Relaxed structures: InVSe4

In InVSe4, the spins of the V atoms were started parallel, alternating in sign from one plane of V to the next, or absent. Indices refer to the conventional cell of the ordered crystal (P21/c). The atoms, the lattice and the sizes of the moments relaxed in each state.

InVSe4 (P21/c), spins ferromagnetic, relaxed in PBEsol (GPAW):
{"group": "P2_1/c", "cell": {"a": 6.263, "b": 6.342, "c": 6.36, "beta": 91.86}, "sites": [["In", "2a", 0, 0, 0], ["Se", "4e", 0.1418, 0.604, 0.102], ["Se", "4e", 0.4013, 0.1438, 0.1452], ["V", "2d", 0.5, 0, 0.5]]}

InVSe4 (started in P21/c), spins alternating (001) planes, relaxed in PBEsol (GPAW):
{"group": "P-1", "cell": {"a": 6.277, "b": 6.327, "c": 6.33, "alpha": 90.0, "beta": 89.33, "gamma": 89.99}, "sites": [["In", "1a", 0, 0, 0], ["In", "1g", 0, 0.5, 0.5], ["Se", "2i", 0.1451, 0.8944, 0.3986], ["Se", "2i", 0.1452, 0.6057, 0.8984], ["Se", "2i", 0.4026, 0.3564, 0.3548], ["Se", "2i", 0.4027, 0.1436, 0.8548], ["V", "1e", 0.5, 0.5, 0], ["V", "1f", 0.5, 0, 0.5]]}

InVSe4 (P21/c), no spin, relaxed in PBEsol (GPAW):
{"group": "P2_1/c", "cell": {"a": 6.289, "b": 6.313, "c": 6.313, "beta": 90.09}, "sites": [["In", "2a", 0, 0, 0], ["Se", "4e", 0.1481, 0.1063, 0.5997], ["Se", "4e", 0.4042, 0.6444, 0.647], ["V", "2d", 0.5, 0, 0.5]]}
